Relaxed structures: AgCuSn

Films of AgCuSn with (110) faces were cut to different thicknesses. Each has the bulk's composition, and bare surfaces. The in-plane lattice was held at the bulk's, and all atoms relaxed.

The (110) surface of AgCuSn (F-43m), 4.3 Å film, relaxed in r2SCAN:
6
Lattice="6.124 0 0 0 4.3303 0 0 0 15.1483" pbc="T T F"
Ag 4.568 0 6.528
Cu 3.043 2.165 6.515
Sn 1.575 0 6.609
Sn 4.637 2.165 8.539
Cu 6.105 0 8.633
Ag 1.506 2.165 8.62

The (110) surface of AgCuSn (F-43m), 4.3 Å film, relaxed in PBEsol:
6
Lattice="6.0744 0 0 0 4.2953 0 0 0 15.1483" pbc="T T F"
Cu 3.024 2.148 6.48
Sn 1.549 0 6.621
Ag 4.539 0 6.555
Sn 4.586 2.148 8.527
Ag 1.502 2.148 8.594
Cu 6.061 0 8.668

The (110) surface of AgCuSn (F-43m), 6.4 Å film, relaxed in r2SCAN:
9
Lattice="6.124 0 0 0 4.3303 0 0 0 17.2965" pbc="T T F"
Sn 1.523 0 6.492
Cu 3.042 2.165 6.53
Ag 4.558 0 6.594
Cu 0.067 0 8.648
Ag 1.533 2.165 8.648
Sn 4.649 2.165 8.648
Ag 4.558 0 10.703
Sn 1.523 0 10.805
Cu 3.042 2.165 10.766

The (110) surface of AgCuSn (F-43m), 6.4 Å film, relaxed in PBEsol:
9
Lattice="6.0744 0 0 0 4.2953 0 0 0 17.2965" pbc="T T F"
Sn 1.504 0 6.507
Cu 3.022 2.148 6.519
Ag 4.523 0 6.608
Cu 0.062 0 8.648
Ag 1.533 2.148 8.648
Sn 4.603 2.148 8.648
Ag 4.523 0 10.688
Sn 1.504 0 10.79
Cu 3.022 2.148 10.777

The (110) surface of AgCuSn (F-43m), 8.6 Å film, relaxed in r2SCAN:
12
Lattice="6.124 0 0 0 4.3303 0 0 0 19.4448" pbc="T T F"
Sn 1.561 0 6.468
Cu 2.99 2.165 6.531
Ag 4.521 0 6.573
Cu 0.054 0 8.572
Ag 1.564 2.165 8.719
Sn 4.619 2.165 8.675
Ag 4.626 0 10.726
Sn 1.557 0 10.77
Cu 3.116 2.165 10.873
Cu 6.052 0 12.914
Ag 1.459 2.165 12.872
Sn 4.623 2.165 12.976

The (110) surface of AgCuSn (F-43m), 8.6 Å film, relaxed in PBEsol:
12
Lattice="6.0744 0 0 0 4.2953 0 0 0 19.4448" pbc="T T F"
Sn 1.534 0 6.492
Cu 2.973 2.148 6.521
Ag 4.487 0 6.602
Cu 0.052 0 8.599
Ag 1.556 2.148 8.708
Sn 4.583 2.148 8.667
Ag 4.594 0 10.736
Sn 1.546 0 10.778
Cu 3.09 2.148 10.846
Ag 1.45 2.148 12.843
Cu 6.01 0 12.923
Sn 4.571 2.148 12.953

The (110) surface of AgCuSn (F-43m), 10.7 Å film, relaxed in r2SCAN:
15
Lattice="6.124 0 0 0 4.3303 0 0 0 21.5931" pbc="T T F"
Sn 1.545 0 6.444
Cu 3.013 2.165 6.491
Ag 4.53 0 6.556
Cu 0.036 0 8.605
Sn 4.603 2.165 8.627
Ag 1.538 2.165 8.652
Sn 1.544 0 10.797
Ag 4.633 0 10.797
Cu 3.101 2.165 10.797
Ag 1.538 2.165 12.941
Cu 0.036 0 12.988
Sn 4.603 2.165 12.966
Ag 4.53 0 15.037
Sn 1.545 0 15.149
Cu 3.013 2.165 15.102

The (110) surface of AgCuSn (F-43m), 10.7 Å film, relaxed in PBEsol:
15
Lattice="6.0744 0 0 0 4.2953 0 0 0 21.5931" pbc="T T F"
Sn 1.525 0 6.488
Cu 2.999 2.148 6.49
Ag 4.499 0 6.591
Cu 0.031 0 8.634
Sn 4.561 2.148 8.636
Ag 1.533 2.148 8.653
Sn 1.53 0 10.797
Ag 4.587 0 10.797
Cu 3.07 2.148 10.797
Ag 1.533 2.148 12.94
Cu 0.031 0 12.959
Sn 4.561 2.148 12.957
Ag 4.499 0 15.002
Sn 1.525 0 15.106
Cu 2.999 2.148 15.103
